Relaxed structures: In3Ga4AlAs8

In In3Ga4AlAs8, a fraction x of the In atoms was replaced by Sc. Every composition used one cell of 16 atoms with 3 of these sites, and the atoms and the lattice relaxed.

In3Ga4AlAs8 (Pm), relaxed in HSE06 (VASP):
{"group": "Pm", "cell": {"a": 6.792, "b": 4.117, "c": 14.274, "beta": 90.02}, "sites": [["Al", "1b", 0.5032, 0.5, 0.5837], ["As", "1a", 0.1097, 0, 0.3345], ["As", "1a", 0.11, 0, 0.8316], ["As", "1a", 0.6334, 0, 0.6562], ["As", "1a", 0.637, 0, 0.1699], ["As", "1b", 0.1092, 0.5, 0.0829], ["As", "1b", 0.1332, 0.5, 0.5843], ["As", "1b", 0.6373, 0.5, 0.9145], ["As", "1b", 0.6375, 0.5, 0.4267], ["Ga", "1a", 0.0011, 0, 0.664], ["Ga", "1a", 0.9975, 0, 0.1672], ["Ga", "1b", 0.0011, 0.5, 0.4199], ["Ga", "1b", 0.9979, 0.5, 0.9154], ["In", "1a", 0.4975, 0, 0.339], ["In", "1a", 0.4983, 0, 0.8271], ["In", "1b", 0.4961, 0.5, 0.0832]]}

ScIn2Ga4AlAs8 (Pm), relaxed in PBEsol (VASP):
{"group": "Pm", "cell": {"a": 6.796, "b": 4.099, "c": 14.214, "beta": 90.19}, "sites": [["Al", "1b", 0.5056, 0.5, 0.5841], ["As", "1a", 0.108, 0, 0.3342], ["As", "1a", 0.1121, 0, 0.832], ["As", "1a", 0.636, 0, 0.1698], ["As", "1a", 0.6383, 0, 0.6573], ["As", "1b", 0.1063, 0.5, 0.0828], ["As", "1b", 0.1352, 0.5, 0.5838], ["As", "1b", 0.6376, 0.5, 0.9145], ["As", "1b", 0.6379, 0.5, 0.426], ["Ga", "1a", 0.0031, 0, 0.6634], ["Ga", "1a", 0.9958, 0, 0.167], ["Ga", "1b", 0.0004, 0.5, 0.4199], ["Ga", "1b", 0.9964, 0.5, 0.9152], ["In", "1a", 0.495, 0, 0.3388], ["In", "1b", 0.4922, 0.5, 0.0832], ["Sc", "1a", 0.5002, 0, 0.828]]}

ScIn2Ga4AlAs8 (Pm), relaxed in r2SCAN (VASP):
{"group": "Pm", "cell": {"a": 6.808, "b": 4.109, "c": 14.264, "beta": 90.14}, "sites": [["Al", "1b", 0.506, 0.5, 0.5834], ["As", "1a", 0.1083, 0, 0.3342], ["As", "1a", 0.111, 0, 0.8317], ["As", "1a", 0.6365, 0, 0.1702], ["As", "1a", 0.6369, 0, 0.6563], ["As", "1b", 0.1067, 0.5, 0.0829], ["As", "1b", 0.1356, 0.5, 0.5836], ["As", "1b", 0.6377, 0.5, 0.9153], ["As", "1b", 0.638, 0.5, 0.4262], ["Ga", "1a", 0.0021, 0, 0.6631], ["Ga", "1a", 0.9957, 0, 0.1671], ["Ga", "1b", 0.0003, 0.5, 0.4198], ["Ga", "1b", 0.9958, 0.5, 0.9153], ["In", "1a", 0.4957, 0, 0.339], ["In", "1b", 0.4929, 0.5, 0.0839], ["Sc", "1a", 0.5009, 0, 0.828]]}

ScIn2Ga4AlAs8 (Pm), relaxed in LDA (CP2K):
{"group": "Pm", "cell": {"a": 6.746, "b": 4.068, "c": 14.102, "beta": 90.17}, "sites": [["Al", "1b", 0.5056, 0.5, 0.5844], ["As", "1a", 0.1077, 0, 0.3342], ["As", "1a", 0.1134, 0, 0.8318], ["As", "1a", 0.636, 0, 0.1698], ["As", "1a", 0.6376, 0, 0.6576], ["As", "1b", 0.1062, 0.5, 0.0827], ["As", "1b", 0.1354, 0.5, 0.5838], ["As", "1b", 0.6375, 0.5, 0.4265], ["As", "1b", 0.6377, 0.5, 0.9139], ["Ga", "1a", 0.003, 0, 0.6634], ["Ga", "1a", 0.9959, 0, 0.1669], ["Ga", "1b", 0.0001, 0.5, 0.42], ["Ga", "1b", 0.9967, 0.5, 0.9149], ["In", "1a", 0.4947, 0, 0.3389], ["In", "1b", 0.4922, 0.5, 0.0829], ["Sc", "1a", 0.5005, 0, 0.8282]]}

Sc2InGa4AlAs8 (Pm), relaxed in PBEsol (VASP):
{"group": "Pm", "cell": {"a": 6.833, "b": 4.077, "c": 14.233, "beta": 90.23}, "sites": [["Al", "1b", 0.5059, 0.5, 0.5842], ["As", "1a", 0.1095, 0, 0.3323], ["As", "1a", 0.1099, 0, 0.8306], ["As", "1a", 0.6372, 0, 0.6599], ["As", "1a", 0.6379, 0, 0.1726], ["As", "1b", 0.1078, 0.5, 0.0814], ["As", "1b", 0.1351, 0.5, 0.5827], ["As", "1b", 0.6384, 0.5, 0.9157], ["As", "1b", 0.6409, 0.5, 0.4262], ["Ga", "1a", 0.0012, 0, 0.6622], ["Ga", "1a", 0.9948, 0, 0.1653], ["Ga", "1b", 0.0008, 0.5, 0.4187], ["Ga", "1b", 0.9958, 0.5, 0.9144], ["In", "1b", 0.4926, 0.5, 0.084], ["Sc", "1a", 0.4956, 0, 0.3402], ["Sc", "1a", 0.4966, 0, 0.8296]]}

Sc2InGa4AlAs8 (Pm), relaxed in r2SCAN (VASP):
{"group": "Pm", "cell": {"a": 6.839, "b": 4.095, "c": 14.294, "beta": 90.18}, "sites": [["Al", "1b", 0.5063, 0.5, 0.5839], ["As", "1a", 0.1091, 0, 0.8309], ["As", "1a", 0.1092, 0, 0.3327], ["As", "1a", 0.6362, 0, 0.6586], ["As", "1a", 0.6378, 0, 0.1715], ["As", "1b", 0.1076, 0.5, 0.0818], ["As", "1b", 0.1354, 0.5, 0.583], ["As", "1b", 0.6383, 0.5, 0.9157], ["As", "1b", 0.6404, 0.5, 0.4269], ["Ga", "1a", 0.0009, 0, 0.6626], ["Ga", "1a", 0.9947, 0, 0.1657], ["Ga", "1b", 0.0003, 0.5, 0.4191], ["Ga", "1b", 0.9953, 0.5, 0.9148], ["In", "1b", 0.4931, 0.5, 0.0837], ["Sc", "1a", 0.4975, 0, 0.3398], ["Sc", "1a", 0.4978, 0, 0.8291]]}

Sc2InGa4AlAs8 (Pm), relaxed in LDA (CP2K):
{"group": "Pm", "cell": {"a": 6.777, "b": 4.045, "c": 14.119, "beta": 90.25}, "sites": [["Al", "1b", 0.5055, 0.5, 0.5842], ["As", "1a", 0.1102, 0, 0.3326], ["As", "1a", 0.1112, 0, 0.8304], ["As", "1a", 0.636, 0, 0.66], ["As", "1a", 0.6382, 0, 0.173], ["As", "1b", 0.1078, 0.5, 0.0813], ["As", "1b", 0.1349, 0.5, 0.5827], ["As", "1b", 0.6384, 0.5, 0.9153], ["As", "1b", 0.6394, 0.5, 0.4261], ["Ga", "1a", 0.0007, 0, 0.6622], ["Ga", "1a", 0.9955, 0, 0.1654], ["Ga", "1b", 0.0001, 0.5, 0.4188], ["Ga", "1b", 0.9964, 0.5, 0.9142], ["In", "1b", 0.4929, 0.5, 0.0839], ["Sc", "1a", 0.4956, 0, 0.34], ["Sc", "1a", 0.4972, 0, 0.8297]]}

Sc3Ga4AlAs8 (Pm), relaxed in PBEsol (VASP):
{"group": "Pm", "cell": {"a": 6.808, "b": 4.077, "c": 14.287, "beta": 90.11}, "sites": [["Al", "1b", 0.5034, 0.5, 0.5845], ["As", "1a", 0.1084, 0, 0.8305], ["As", "1a", 0.111, 0, 0.3336], ["As", "1a", 0.6334, 0, 0.6597], ["As", "1a", 0.6363, 0, 0.1705], ["As", "1b", 0.1112, 0.5, 0.0823], ["As", "1b", 0.1323, 0.5, 0.5833], ["As", "1b", 0.6371, 0.5, 0.9146], ["As", "1b", 0.6377, 0.5, 0.4271], ["Ga", "1a", 0.9962, 0, 0.167], ["Ga", "1a", 0.9979, 0, 0.6625], ["Ga", "1b", 0.9969, 0.5, 0.9153], ["Ga", "1b", 0.9988, 0.5, 0.4195], ["Sc", "1a", 0.4971, 0, 0.8295], ["Sc", "1a", 0.5008, 0, 0.3379], ["Sc", "1b", 0.5015, 0.5, 0.0823]]}

Sc3Ga4AlAs8 (Pm), relaxed in r2SCAN (VASP):
{"group": "Pm", "cell": {"a": 6.824, "b": 4.096, "c": 14.346, "beta": 90.11}, "sites": [["Al", "1b", 0.5053, 0.5, 0.5841], ["As", "1a", 0.108, 0, 0.8309], ["As", "1a", 0.1102, 0, 0.3336], ["As", "1a", 0.6345, 0, 0.6582], ["As", "1a", 0.6354, 0, 0.1708], ["As", "1b", 0.109, 0.5, 0.0823], ["As", "1b", 0.1343, 0.5, 0.5834], ["As", "1b", 0.6361, 0.5, 0.9145], ["As", "1b", 0.6388, 0.5, 0.4277], ["Ga", "1a", 0.9942, 0, 0.167], ["Ga", "1a", 0.9996, 0, 0.6628], ["Ga", "1b", 0.9949, 0.5, 0.9153], ["Ga", "1b", 0.9996, 0.5, 0.4198], ["Sc", "1a", 0.4983, 0, 0.8283], ["Sc", "1a", 0.5013, 0, 0.3387], ["Sc", "1b", 0.5004, 0.5, 0.0825]]}

Sc3Ga4AlAs8 (Pm), relaxed in LDA (CP2K):
{"group": "Pm", "cell": {"a": 6.74, "b": 4.045, "c": 14.18, "beta": 90.1}, "sites": [["Al", "1b", 0.5024, 0.5, 0.5846], ["As", "1a", 0.1094, 0, 0.8302], ["As", "1a", 0.1118, 0, 0.3338], ["As", "1a", 0.6312, 0, 0.66], ["As", "1a", 0.636, 0, 0.1704], ["As", "1b", 0.1131, 0.5, 0.0822], ["As", "1b", 0.1313, 0.5, 0.5832], ["As", "1b", 0.6355, 0.5, 0.4271], ["As", "1b", 0.6369, 0.5, 0.9146], ["Ga", "1a", 0.9966, 0, 0.6625], ["Ga", "1a", 0.9973, 0, 0.167], ["Ga", "1b", 0.9978, 0.5, 0.4194], ["Ga", "1b", 0.9979, 0.5, 0.9153], ["Sc", "1a", 0.498, 0, 0.83], ["Sc", "1a", 0.5016, 0, 0.3375], ["Sc", "1b", 0.5033, 0.5, 0.0822]]}
